Relaxed structures: IrAl3

The amount of Hf in IrAl3 was varied, by putting it in place of one Ir atom in cells of 72, 32 and 16 atoms. In each cell the atoms and the lattice relaxed.

IrAl3 (P63/mmc), relaxed in BEEF-vdW (VASP):
{"group": "P6_3/mmc", "cell": {"a": 4.297, "c": 7.798}, "sites": [["Al", "2b", 0, 0, 0.25], ["Al", "4f", "1/3", "2/3", 0.5791], ["Ir", "2c", "1/3", "2/3", 0.25]]}

IrAl3 (P63/mmc), relaxed in BLYP (SIESTA):
{"group": "P6_3/mmc", "cell": {"a": 4.354, "c": 7.915}, "sites": [["Al", "2b", 0, 0, 0.25], ["Al", "4f", "1/3", "2/3", 0.5786], ["Ir", "2c", "1/3", "2/3", 0.25]]}

Hf substituting for Ir in IrAl3 (P63/mmc), 5.56% Hf, relaxed in r2SCAN (our DFT code):
{"group": "R3m", "cell": {"a": 12.856, "c": 23.419}, "sites": [["Al", "3a", 0, 0, 0.0846], ["Al", "3a", 0, 0, 0.1959], ["Al", "3a", 0, 0, 0.4162], ["Al", "3a", 0, 0, 0.529], ["Al", "3a", 0, 0, 0.7478], ["Al", "3a", 0, 0, 0.8596], ["Al", "9b", 0.1035, 0.5518, 0.639], ["Al", "9b", 0.1091, 0.5546, 0.3049], ["Al", "9b", 0.11, 0.22, 0.306], ["Al", "9b", 0.1103, 0.2207, 0.8063], ["Al", "9b", 0.1109, 0.2218, 0.1383], ["Al", "9b", 0.1109, 0.2219, 0.4721], ["Al", "9b", 0.2174, 0.1087, 0.9143], ["Al", "9b", 0.2177, 0.1089, 0.0302], ["Al", "9b", 0.2217, 0.1108, 0.2498], ["Al", "9b", 0.2218, 0.1109, 0.6943], ["Al", "9b", 0.2221, 0.111, 0.3628], ["Al", "9b", 0.2221, 0.4441, 0.2486], ["Al", "18c", 0, 0.3332, 0.8623], ["Al", "18c", 0.0024, 0.3354, 0.4155], ["Hf", "3a", 0, 0, 0.9722], ["Ir", "3a", 0, 0, 0.3061], ["Ir", "3a", 0, 0, 0.6382], ["Ir", "9b", 0.2208, 0.4416, 0.8086], ["Ir", "9b", 0.221, 0.442, 0.4691], ["Ir", "9b", 0.2222, 0.4444, 0.139], ["Ir", "18c", 0.001, 0.3405, 0.9722]]}

Hf substituting for Ir in IrAl3 (P63/mmc), 5.56% Hf, relaxed in PBEsol (our DFT code):
{"group": "R3m", "cell": {"a": 12.849, "c": 23.386}, "sites": [["Al", "3a", 0, 0, 0.0847], ["Al", "3a", 0, 0, 0.1962], ["Al", "3a", 0, 0, 0.4161], ["Al", "3a", 0, 0, 0.5292], ["Al", "3a", 0, 0, 0.7474], ["Al", "3a", 0, 0, 0.8594], ["Al", "9b", 0.103, 0.5515, 0.6392], ["Al", "9b", 0.1093, 0.5547, 0.3048], ["Al", "9b", 0.11, 0.22, 0.306], ["Al", "9b", 0.1104, 0.2208, 0.8062], ["Al", "9b", 0.1109, 0.2218, 0.4722], ["Al", "9b", 0.1109, 0.2219, 0.1384], ["Al", "9b", 0.2178, 0.1089, 0.9141], ["Al", "9b", 0.2183, 0.1092, 0.0303], ["Al", "9b", 0.2215, 0.1108, 0.2497], ["Al", "9b", 0.2217, 0.1109, 0.6944], ["Al", "9b", 0.2218, 0.1109, 0.3631], ["Al", "9b", 0.2221, 0.4442, 0.2484], ["Al", "18c", 0, 0.3332, 0.8625], ["Al", "18c", 0.0024, 0.3352, 0.4153], ["Hf", "3a", 0, 0, 0.9722], ["Ir", "3a", 0, 0, 0.3061], ["Ir", "3a", 0, 0, 0.6381], ["Ir", "9b", 0.2209, 0.4418, 0.8086], ["Ir", "9b", 0.221, 0.4421, 0.4691], ["Ir", "9b", 0.2221, 0.4442, 0.139], ["Ir", "18c", 0.0009, 0.3403, 0.9723]]}

Hf substituting for Ir in IrAl3 (P63/mmc), 5.56% Hf, relaxed in BEEF-vdW (VASP):
{"group": "R3m", "cell": {"a": 12.944, "c": 23.575}, "sites": [["Al", "3a", 0, 0, 0.0849], ["Al", "3a", 0, 0, 0.1962], ["Al", "3a", 0, 0, 0.4161], ["Al", "3a", 0, 0, 0.5293], ["Al", "3a", 0, 0, 0.7475], ["Al", "3a", 0, 0, 0.8593], ["Al", "9b", 0.1025, 0.5512, 0.6391], ["Al", "9b", 0.1093, 0.5546, 0.3048], ["Al", "9b", 0.1099, 0.2198, 0.3061], ["Al", "9b", 0.1104, 0.2208, 0.8063], ["Al", "9b", 0.1109, 0.2218, 0.4722], ["Al", "9b", 0.1109, 0.2219, 0.1383], ["Al", "9b", 0.218, 0.109, 0.914], ["Al", "9b", 0.2185, 0.1093, 0.0304], ["Al", "9b", 0.2215, 0.1108, 0.2497], ["Al", "9b", 0.2216, 0.1108, 0.6943], ["Al", "9b", 0.2219, 0.1109, 0.3631], ["Al", "9b", 0.2221, 0.4442, 0.2485], ["Al", "18c", 0.0002, 0.3334, 0.5292], ["Al", "18c", 0.0024, 0.3353, 0.4153], ["Hf", "3a", 0, 0, 0.9722], ["Ir", "3a", 0, 0, 0.3061], ["Ir", "3a", 0, 0, 0.6382], ["Ir", "9b", 0.2209, 0.4418, 0.8086], ["Ir", "9b", 0.221, 0.442, 0.469], ["Ir", "9b", 0.2221, 0.4443, 0.139], ["Ir", "18c", 0.0009, 0.3407, 0.9723]]}

Hf substituting for Ir in IrAl3 (P63/mmc), 5.56% Hf, relaxed in HSE06 (our DFT code):
{"group": "R3m", "cell": {"a": 12.837, "c": 23.377}, "sites": [["Al", "3a", 0, 0, 0.0848], ["Al", "3a", 0, 0, 0.1961], ["Al", "3a", 0, 0, 0.4162], ["Al", "3a", 0, 0, 0.5292], ["Al", "3a", 0, 0, 0.7475], ["Al", "3a", 0, 0, 0.8593], ["Al", "9b", 0.1028, 0.5514, 0.639], ["Al", "9b", 0.1092, 0.5546, 0.3049], ["Al", "9b", 0.1099, 0.2198, 0.3061], ["Al", "9b", 0.1103, 0.2207, 0.8064], ["Al", "9b", 0.1109, 0.2219, 0.4721], ["Al", "9b", 0.1109, 0.2219, 0.1382], ["Al", "9b", 0.2176, 0.1088, 0.9139], ["Al", "9b", 0.2179, 0.109, 0.0305], ["Al", "9b", 0.2215, 0.1108, 0.2496], ["Al", "9b", 0.2218, 0.1109, 0.6944], ["Al", "9b", 0.222, 0.111, 0.3631], ["Al", "9b", 0.2221, 0.4441, 0.2484], ["Al", "18c", 0.0002, 0.3334, 0.8625], ["Al", "18c", 0.0027, 0.3355, 0.4153], ["Hf", "3a", 0, 0, 0.9721], ["Ir", "3a", 0, 0, 0.3062], ["Ir", "3a", 0, 0, 0.6381], ["Ir", "9b", 0.2208, 0.4415, 0.8087], ["Ir", "9b", 0.2209, 0.4419, 0.4691], ["Ir", "9b", 0.2222, 0.1111, 0.4723], ["Ir", "18c", 0.001, 0.3409, 0.9722]]}

Hf substituting for Ir in IrAl3 (P63/mmc), 12.5% Hf, relaxed in r2SCAN (our DFT code):
{"group": "P-6", "cell": {"a": 8.605, "c": 7.917}, "sites": [["Al", "1c", "1/3", "2/3", 0], ["Al", "1d", "1/3", "2/3", 0.5], ["Al", "2g", 0, 0, 0.1617], ["Al", "2i", "2/3", "1/3", 0.3285], ["Al", "3j", 0.3337, 0.1646, 0], ["Al", "3k", 0.3488, 0.1353, 0.5], ["Al", "6l", 0.003, 0.5032, 0.1704], ["Al", "6l", 0.1569, 0.8324, 0.3224], ["Hf", "1b", 0, 0, 0.5], ["Ir", "1e", "2/3", "1/3", 0], ["Ir", "3j", 0.1662, 0.8273, 0], ["Ir", "3k", 0.4618, 0.4573, 0.5]]}

Hf substituting for Ir in IrAl3 (P63/mmc), 12.5% Hf, relaxed in PBEsol (our DFT code):
{"group": "P-6", "cell": {"a": 8.603, "c": 7.902}, "sites": [["Al", "1a", 0, 0, 0], ["Al", "1b", 0, 0, 0.5], ["Al", "2h", "1/3", "2/3", 0.328], ["Al", "2i", "2/3", "1/3", 0.1616], ["Al", "3j", 0.0007, 0.4978, 0], ["Al", "3k", 0.0155, 0.4672, 0.5], ["Al", "6l", 0.1642, 0.834, 0.1714], ["Al", "6l", 0.3428, 0.178, 0.3218], ["Hf", "1f", "2/3", "1/3", 0.5], ["Ir", "1c", "1/3", "2/3", 0], ["Ir", "3j", 0.3279, 0.1679, 0], ["Ir", "3k", 0.127, 0.7886, 0.5]]}

Hf substituting for Ir in IrAl3 (P63/mmc), 12.5% Hf, relaxed in BEEF-vdW (VASP):
{"group": "P-6", "cell": {"a": 8.666, "c": 7.974}, "sites": [["Al", "1c", "1/3", "2/3", 0], ["Al", "1d", "1/3", "2/3", 0.5], ["Al", "2g", 0, 0, 0.1613], ["Al", "2i", "2/3", "1/3", 0.3281], ["Al", "3j", 0.334, 0.1638, 0], ["Al", "3k", 0.3498, 0.1326, 0.5], ["Al", "6l", 0.0028, 0.5029, 0.1714], ["Al", "6l", 0.1571, 0.8327, 0.3214], ["Hf", "1b", 0, 0, 0.5], ["Ir", "1e", "2/3", "1/3", 0], ["Ir", "3j", 0.1648, 0.8258, 0], ["Ir", "3k", 0.4582, 0.4534, 0.5]]}

Hf substituting for Ir in IrAl3 (P63/mmc), 12.5% Hf, relaxed in HSE06 (our DFT code):
{"group": "P-6", "cell": {"a": 8.597, "c": 7.911}, "sites": [["Al", "1c", "1/3", "2/3", 0], ["Al", "1d", "1/3", "2/3", 0.5], ["Al", "2g", 0, 0, 0.1608], ["Al", "2i", "2/3", "1/3", 0.3279], ["Al", "3j", 0.3342, 0.1645, 0], ["Al", "3k", 0.3505, 0.1311, 0.5], ["Al", "6l", 0.0029, 0.5032, 0.1713], ["Al", "6l", 0.1548, 0.8313, 0.3204], ["Hf", "1b", 0, 0, 0.5], ["Ir", "1e", "2/3", "1/3", 0], ["Ir", "3j", 0.1657, 0.8267, 0], ["Ir", "3k", 0.4572, 0.4514, 0.5]]}

Hf substituting for Ir in IrAl3 (P63/mmc), 25% Hf, relaxed in r2SCAN (our DFT code):
16
Lattice="4.2653 0 0 -2.1327 3.6939 0 0 0 16.4396" pbc="T T T"
Al 2.13 1.229 0.294
Hf -0.003 2.46 1.944
Al 2.13 3.691 3.145
Al 2.13 1.229 3.727
Al -0.003 2.46 4.898
Al 2.13 3.691 6.166
Ir 2.13 1.229 6.409
Al -0.003 2.46 7.6
Al 2.13 1.229 8.899
Ir -0.003 2.46 10.218
Al 2.13 3.691 10.212
Al 2.13 1.229 11.541
Al -0.003 2.46 12.81
Ir 2.13 1.229 14.055
Al 2.13 3.691 14.171
Al -0.003 2.46 15.518

Hf substituting for Ir in IrAl3 (P63/mmc), 25% Hf, relaxed in PBEsol (our DFT code):
16
Lattice="4.2706 0 0 -2.1353 3.6985 0 0 0 16.3322" pbc="T T T"
Al 2.133 1.23 0.351
Hf -0.003 2.463 1.944
Al 2.132 3.696 2.959
Al 2.133 1.23 3.647
Al -0.003 2.463 4.855
Al 2.132 3.696 6.199
Ir 2.133 1.23 6.33
Al -0.003 2.463 7.562
Al 2.133 1.23 8.838
Ir -0.003 2.463 10.151
Al 2.132 3.696 10.158
Al 2.133 1.23 11.485
Al -0.003 2.463 12.739
Ir 2.133 1.23 13.991
Al 2.132 3.696 14.096
Al -0.003 2.463 15.441

Hf substituting for Ir in IrAl3 (P63/mmc), 25% Hf, relaxed in BEEF-vdW (VASP):
16
Lattice="4.2979 0 0 -2.149 3.7221 0 0 0 16.5047" pbc="T T T"
Al 2.146 1.238 0.335
Hf -0.003 2.479 1.961
Al 2.146 3.719 3.084
Al 2.146 1.238 3.697
Al -0.003 2.479 4.904
Al 2.146 3.719 6.231
Ir 2.146 1.238 6.412
Al -0.003 2.479 7.634
Al 2.146 1.238 8.93
Ir -0.003 2.479 10.255
Al 2.146 3.719 10.261
Al 2.146 1.238 11.596
Al -0.003 2.479 12.868
Ir 2.146 1.238 14.121
Al 2.146 3.719 14.235
Al -0.003 2.479 15.603

Hf substituting for Ir in IrAl3 (P63/mmc), 25% Hf, relaxed in LDA (GPAW):
16
Lattice="4.2415 0 0 -2.1208 3.6733 0 0 0 16.2251" pbc="T T T"
Al 2.118 1.222 0.352
Hf -0.003 2.446 1.932
Al 2.118 3.671 2.925
Al 2.118 1.222 3.621
Al -0.003 2.446 4.822
Al 2.118 3.671 6.159
Ir 2.118 1.222 6.288
Al -0.003 2.446 7.512
Al 2.118 1.222 8.78
Ir -0.003 2.446 10.085
Al 2.118 3.671 10.092
Al 2.118 1.222 11.41
Al -0.003 2.446 12.658
Ir 2.118 1.222 13.9
Al 2.118 3.671 14.007
Al -0.003 2.446 15.345

Hf substituting for Ir in IrAl3 (P63/mmc), 25% Hf, relaxed in LAK (VASP):
16
Lattice="4.2697 0 0 -2.1349 3.6977 0 0 0 16.5153" pbc="T T T"
Al 2.132 1.23 0.258
Hf -0.003 2.462 1.951
Al 2.132 3.695 3.239
Al 2.132 1.23 3.773
Al -0.003 2.462 4.93
Al 2.132 3.695 6.168
Ir 2.132 1.23 6.457
Al -0.003 2.462 7.632
Al 2.132 1.23 8.944
Ir -0.003 2.462 10.266
Al 2.132 3.695 10.258
Al 2.132 1.23 11.585
Al -0.003 2.462 12.859
Ir 2.132 1.23 14.107
Al 2.132 3.695 14.217
Al -0.003 2.462 15.571

Hf substituting for Ir in IrAl3 (P63/mmc), 25% Hf, relaxed in HSE06 (our DFT code):
16
Lattice="4.2723 0 0 -2.1362 3.6999 0 0 0 16.3503" pbc="T T T"
Al 2.133 1.231 0.321
Hf -0.003 2.464 1.946
Al 2.133 3.697 2.918
Al 2.133 1.231 3.659
Al -0.003 2.464 4.894
Ir 2.133 1.231 6.341
Al 2.133 3.697 6.258
Al -0.003 2.464 7.588
Al 2.133 1.231 8.853
Ir -0.003 2.464 10.162
Al 2.133 3.697 10.173
Al 2.133 1.231 11.496
Al -0.003 2.464 12.745
Ir 2.133 1.231 13.997
Al 2.133 3.697 14.101
Al -0.003 2.464 15.439

Hf substituting for Ir in IrAl3 (P63/mmc), 25% Hf, relaxed in BLYP (SIESTA):
16
Lattice="4.3603 0 0 -2.1802 3.7761 0 0 0 16.7765" pbc="T T T"
Al 2.177 1.256 0.344
Hf -0.003 2.515 1.987
Al 2.177 3.773 2.953
Al 2.177 1.256 3.765
Al -0.003 2.515 5.002
Al 2.177 3.773 6.403
Ir 2.177 1.256 6.525
Al -0.003 2.515 7.784
Al 2.177 1.256 9.081
Ir -0.003 2.515 10.43
Al 2.177 3.773 10.436
Al 2.177 1.256 11.8
Al -0.003 2.515 13.086
Ir 2.177 1.256 14.348
Al 2.177 3.773 14.472
Al -0.003 2.515 15.886
